Relaxed structures: Co3NiB2

Films of Co3NiB2 with (110) faces were cut to different thicknesses. Each has the bulk's composition, and bare surfaces. Indices refer to the conventional cell of the ordered crystal (Fmm2). On the tetragonal axes of the simpler crystal in which Co and Ni aren't told apart, (110) is of the type {112}. The in-plane lattice was held at the bulk's, and all atoms relaxed.

Co3NiB2 (Fmm2), spin-polarized, relaxed in PBE (VASP):
{"group": "Fmm2", "cell": {"a": 4.197, "b": 7.059, "c": 7.026}, "sites": [["B", "8b", 0.25, 0.25, 0.2508], ["Co", "4a", 0, 0, 0.3302], ["Co", "8c", 0, 0.1657, 0.0012], ["Ni", "4a", 0, 0, 0.6656]]}

The (110) surface of Co3NiB2 (Fmm2), 3.6 Å film, spin-polarized, relaxed in PBE (VASP):
12
Lattice="4.1065 0 0 0 7.0258 0 0 0 15.9997" pbc="T T F"
Co 2.113 3.499 6.777
Ni 1.08 5.775 7.019
Co 1.087 1.266 7.08
B 3.154 5.169 7.229
B 3.157 1.863 7.256
Co 0.11 3.505 7.962
Co 3.108 7.018 8.038
B 0.061 5.376 8.743
B 0.064 1.656 8.771
Co 2.131 4.779 8.92
Ni 2.137 2.262 8.981
Co 1.104 7.012 9.223

The (110) surface of Co3NiB2 (Fmm2), 5.4 Å film, spin-polarized, relaxed in PBE (VASP):
18
Lattice="4.1065 0 0 0 7.0258 0 0 0 17.8036" pbc="T T F"
Co 2.134 3.472 6.621
Co 1.092 1.234 7.125
Ni 1.083 5.806 7.104
B 3.199 1.797 7.201
B 3.185 5.223 7.22
Co 0.111 3.52 7.695
Co 3.171 0.003 8.139
B 0.092 1.721 8.902
Ni 2.145 2.35 8.902
Co 2.145 4.717 8.902
B 0.092 5.308 8.902
Co 1.119 0.003 9.665
Co 0.073 3.52 10.109
B 1.091 1.797 10.602
B 1.105 5.223 10.584
Co 3.198 1.234 10.678
Ni 3.207 5.806 10.699
Co 2.156 3.472 11.183

The (110) surface of Co3NiB2 (Fmm2), 7.2 Å film, spin-polarized, relaxed in PBE (VASP):
24
Lattice="4.1065 0 0 0 7.0258 0 0 0 19.6075" pbc="T T F"
Co 2.134 3.474 6.647
Co 1.082 1.248 7.144
Ni 1.081 5.79 7.104
B 3.179 1.816 7.218
B 3.168 5.197 7.223
Co 0.118 3.517 7.733
Co 3.163 7.021 8.079
B 0.089 1.757 8.912
Co 2.138 4.7 8.929
B 0.1 5.27 8.895
Ni 2.141 2.362 8.961
Co 1.126 0.004 9.438
Co 0.13 3.517 10.17
Ni 3.222 5.875 10.646
Co 3.224 1.187 10.679
B 1.156 1.757 10.712
B 1.167 5.27 10.695
Co 2.199 3.508 11.528
Co 1.138 0.004 11.874
B 2.194 1.684 12.385
B 2.184 5.329 12.389
Ni 0.175 2.277 12.503
Co 0.174 4.76 12.463
Co 3.229 6.987 12.96
